Relaxed structures: NaLuTe2

In NaLuTe2, every Lu atom was replaced by Sc, Y or Er. Each began in the structure of NaLuTe2, and the atoms and the lattice relaxed within its symmetry.

NaLuTe2 (R-3m), relaxed in PBEsol (our DFT code):
{"group": "R-3m", "cell": {"a": 4.288, "c": 22.362}, "sites": [["Lu", "3b", 0, 0, 0.5], ["Na", "3a", 0, 0, 0], ["Te", "6c", 0, 0, 0.2429]]}

NaLuTe2 (R-3m), relaxed in PBEsol+U (VASP):
{"group": "R-3m", "cell": {"a": 4.291, "c": 22.375}, "sites": [["Lu", "3b", 0, 0, 0.5], ["Na", "3a", 0, 0, 0], ["Te", "6c", 0, 0, 0.243]]}

NaLuTe2 (R-3m), relaxed in CAM-B3LYP+SOC (our DFT code):
{"group": "R-3m", "cell": {"a": 4.372, "c": 22.598}, "sites": [["Lu", "3b", 0, 0, 0.5], ["Na", "3a", 0, 0, 0], ["Te", "6c", 0, 0, 0.2426]]}

NaLuTe2 (R-3m), relaxed in vdW-DF-C09 (SIESTA):
{"group": "R-3m", "cell": {"a": 4.29, "c": 22.328}, "sites": [["Lu", "3b", 0, 0, 0.5], ["Na", "3a", 0, 0, 0], ["Te", "6c", 0, 0, 0.2437]]}

NaScTe2 (R-3m), relaxed in PBEsol (our DFT code):
{"group": "R-3m", "cell": {"a": 4.17, "c": 22.331}, "sites": [["Na", "3a", 0, 0, 0], ["Sc", "3b", 0, 0, 0.5], ["Te", "6c", 0, 0, 0.2402]]}

NaScTe2 (R-3m), relaxed in PBEsol+U (VASP):
{"group": "R-3m", "cell": {"a": 4.173, "c": 22.349}, "sites": [["Na", "3a", 0, 0, 0], ["Sc", "3b", 0, 0, 0.5], ["Te", "6c", 0, 0, 0.2402]]}

NaScTe2 (R-3m), relaxed in HSE06 (our DFT code):
{"group": "R-3m", "cell": {"a": 4.221, "c": 22.48}, "sites": [["Na", "3a", 0, 0, 0], ["Sc", "3b", 0, 0, 0.5], ["Te", "6c", 0, 0, 0.2399]]}

NaErTe2 (R-3m), spin-polarized, relaxed in PBEsol (our DFT code):
{"group": "R-3m", "cell": {"a": 4.352, "c": 22.309}, "sites": [["Er", "3b", 0, 0, 0.5], ["Na", "3a", 0, 0, 0], ["Te", "6c", 0, 0, 0.2441]]}

NaErTe2 (R-3m), spin-polarized, relaxed in r2SCAN (our DFT code):
{"group": "R-3m", "cell": {"a": 4.416, "c": 22.266}, "sites": [["Er", "3b", 0, 0, 0.5], ["Na", "3a", 0, 0, 0], ["Te", "6c", 0, 0, 0.2435]]}

NaErTe2 (R-3m), spin-polarized, relaxed in HSE06 (our DFT code):
{"group": "R-3m", "cell": {"a": 4.379, "c": 22.994}, "sites": [["Er", "3b", 0, 0, 0.5], ["Na", "3a", 0, 0, 0], ["Te", "6c", 0, 0, 0.2444]]}

NaScTe2 (R-3m), held on the lattice of NaLuTe2, relaxed in PBEsol+U (VASP):
{"group": "R-3m", "cell": {"a": 4.293, "c": 22.364}, "sites": [["Na", "3a", 0, 0, 0], ["Sc", "3b", 0, 0, 0.5], ["Te", "6c", 0, 0, 0.2387]]}

NaScTe2 (R-3m), held on the lattice of NaLuTe2, relaxed in r2SCAN (our DFT code):
{"group": "R-3m", "cell": {"a": 4.347, "c": 22.477}, "sites": [["Na", "3a", 0, 0, 0], ["Sc", "3b", 0, 0, 0.5], ["Te", "6c", 0, 0, 0.2389]]}

NaScTe2 (R-3m), held on the lattice of NaLuTe2, relaxed in HSE06 (our DFT code):
{"group": "R-3m", "cell": {"a": 4.352, "c": 22.568}, "sites": [["Na", "3a", 0, 0, 0], ["Sc", "3b", 0, 0, 0.5], ["Te", "6c", 0, 0, 0.238]]}
